Relaxed structures: IrCu2Ni

Biaxial strain was applied to IrCu2Ni in the (100) plane. Positive strain is tensile. Indices refer to the conventional cell of the ordered crystal (I4/mmm). On the tetragonal axes of the simpler crystal in which Ni and Ir aren't told apart, (100) is of the type {110}. The atoms and the rest of the lattice relaxed, so that the only stress is the imposed one.

IrCu2Ni (I4/mmm), spin-polarized, relaxed in PBEsol (VASP):
{"group": "I4/mmm", "cell": {"a": 3.606, "c": 7.326}, "sites": [["Cu", "4d", 0, 0.5, 0.25], ["Ir", "2b", 0, 0, 0.5], ["Ni", "2a", 0, 0, 0]]}

IrCu2Ni (I4/mmm), -0.8% biaxial strain in the (100) plane, spin-polarized, relaxed in PBEsol (VASP):
{"group": "Immm", "cell": {"a": 3.578, "b": 3.651, "c": 7.268}, "sites": [["Cu", "4j", 0, 0.5, 0.2512], ["Ir", "2c", 0, 0, 0.5], ["Ni", "2a", 0, 0, 0]]}

IrCu2Ni (I4/mmm), -1.6% biaxial strain in the (100) plane, spin-polarized, relaxed in PBEsol (VASP):
{"group": "Immm", "cell": {"a": 3.549, "b": 3.695, "c": 7.209}, "sites": [["Cu", "4j", 0, 0.5, 0.2525], ["Ir", "2c", 0, 0, 0.5], ["Ni", "2a", 0, 0, 0]]}

IrCu2Ni (I4/mmm), -2.4% biaxial strain in the (100) plane, spin-polarized, relaxed in PBEsol (VASP):
{"group": "Immm", "cell": {"a": 3.52, "b": 3.737, "c": 7.151}, "sites": [["Cu", "4j", 0, 0.5, 0.2537], ["Ir", "2c", 0, 0, 0.5], ["Ni", "2a", 0, 0, 0]]}

IrCu2Ni (I4/mmm), -2.4% biaxial strain in the (100) plane, other dimensions held, spin-polarized, relaxed in PBEsol (VASP):
{"group": "Immm", "cell": {"a": 3.52, "b": 3.606, "c": 7.151}, "sites": [["Cu", "4j", 0, 0.5, 0.2515], ["Ir", "2c", 0, 0, 0.5], ["Ni", "2a", 0, 0, 0]]}
